Computed properties of RuNi3Co2 (P3m1)

This crystal was modelled from RuNi3Cu2 (P3m1; itself made from Ni by substitution) by replacing Cu by Co.

How was it computed?
The geometry is from PBEsol (VASP, 500 eV cutoff) under symmetry constraints. Single-point runs followed with r2SCAN (VASP). Values from the machine-learned potential PET-OMat-S follow a separate relaxation.

Computing times, on virtual CPUs of a shared AMD EPYC server
Method | k-points | One run
PBEsol (VASP) | 18×18×3 | not given
r2SCAN (VASP) | 18×18×3 | not given
PET-OMat-S | n/a | under 1 s on 1 CPU
PBEsol+DMFT (w2dynamics) | 24×24×4 | 28 min on 16 CPUs
One run is the wall time to compute the 6-atom cell from scratch, at fixed geometry with those k-points, plus any analysis of its bands, orbitals and charges, which differs between methods. DMFT's k-points and times are for primitive cells, which can have fewer atoms, and one run covers its bands and all the iterations of its loop.

The anisotropy is the energy with the spins across an axis, as a mean over such directions, less that with them along it. Here that axis is the crystal's main axis of symmetry. It is the spin-orbit part alone, with no dipolar or shape energy, for a perfectly ordered crystal at 0 K, from the magnetic force theorem on a finer k-mesh than the one listed (in the first method, 30×30×6). In tests on 17 metals, PBEsol gave the measured sign for 16, but came within a factor of two for only 10. The spins were started parallel, and another order may lie lower.

Where are the atoms?
The crystal is trigonal (P3m1). Its primitive cell in extended XYZ format, in Å:
6
Lattice="2.5141 0 0 -1.2571 2.1773 0 0 0 12.0709" pbc="T T T"
Ni 0 0 12.025
Ni 0 1.452 1.94
Ni 1.257 0.726 10.044
Co 0 0 6.124
Co 0 1.452 8.08
Ru 1.257 0.726 4.035

What does the calculation predict?
Formation energy (eV/atom): PBEsol gives 0.100, PET-OMat-S gives 0.093
Spin moment per atom (μB): PBEsol gives 0.71, r2SCAN gives 1.01
Volume per atom (Å³): PBEsol gives 11.01, PET-OMat-S gives 11.46
Magnetocrystalline anisotropy (positive for an easy axis), in meV/atom: PBEsol gives 0.002

It has no band gap in PBEsol, and the states at the Fermi level are mainly Ni d and Co d. Dynamical mean-field theory (PBEsol+DMFT in w2dynamics; U = 7.3 eV and J = 0.88 eV on Co d; U = 8.5 eV and J = 0.93 eV on Ni d; U = 4.7 eV and J = 0.62 eV on Ru d) describes the paramagnet at 600 K. Such results depend on U and J. The paramagnet is a Fermi liquid. It has a mass enhancement of 2.1 and unscreened d moments of up to 0.9 μB.

What is known of its stability?
At 0 K, PET-OMat-S finds no imaginary vibration at the zone centre. In PBEsol it is unstable against its elements.